Tetragonal Ba2TaPt4Si3 from first principles

Ba2TaPt4Si3 was derived from Ca2TaIr4Si3 (P-4m2) by replacing Ir by Pt, then replacing Ca by Ba.

The geometry is from r2SCAN (500 eV cutoff) under symmetry constraints. Values from the hybrid HSE06, PBEsol and the machine-learned potential PET-OMat-S follow a separate relaxation.

Computing times, on virtual CPUs of a shared AMD EPYC server
Method | k-points | One run
r2SCAN | 8×8×3 | 74 s on 1 CPU
PBEsol | 8×8×3 | 48 s on 1 CPU
r2SCAN+SOC | 8×8×3 | 2.2 min on 2 CPUs
HSE06 | 8×8×3 | 90 s on 6 CPUs
PET-OMat-S | n/a | under 1 s on 1 CPU
One run is the wall time to compute the 10-atom cell from scratch, at fixed geometry with those k-points, plus any analysis of its bands, orbitals and charges, which differs between methods.

HSE06 tends to make a metal's bands too wide and its moments too large, so a GGA is often nearer to measurement. The density of states is a broadened average over interpolated bands, and can be 20% or more from the value at the Fermi level itself.

The crystal is tetragonal (P-4m2). Its primitive cell in fractional coordinates:
a, b, c = 4.438, 4.438, 10.209 Å; α, β, γ = 90°, 90°, 90°
Si 0.5 0.5 0
Si 0 0.5 0.6179
Si 0.5 0 0.3821
Ba 0 0.5 0.254
Ba 0.5 0 0.746
Ta 0 0 0
Pt 0.5 0.5 0.5
Pt 0 0 0.5
Pt 0 0.5 0.8701
Pt 0.5 0 0.1299

Property | r2SCAN | HSE06 | PBEsol | PET-OMat-S
Formation energy (eV/atom) | −0.756 | −0.768 | −0.733 | −0.660
Volume per atom (Å³) | 20.11 | 19.92 | 19.59 | 20.50
Bulk modulus (GPa) | 116 | n/a | 125 | 92
Density of states at E_F (states/eV per atom) | 0.57 | 0.45 | 0.59 | n/a
Shear modulus (GPa) | 43 | n/a | 44 | 33
Debye temperature from elasticity (K) | 243 | n/a | 245 | 214

It has no band gap in r2SCAN, and the states at the Fermi level are mainly Si p, Ta d and Pt d. It has none in HSE06 either.

At 0 K, PBEsol finds no imaginary vibration at the zone centre, though PET-OMat-S finds it unstable, with imaginary vibration in a supercell of 40 atoms (down to 35i cm⁻¹).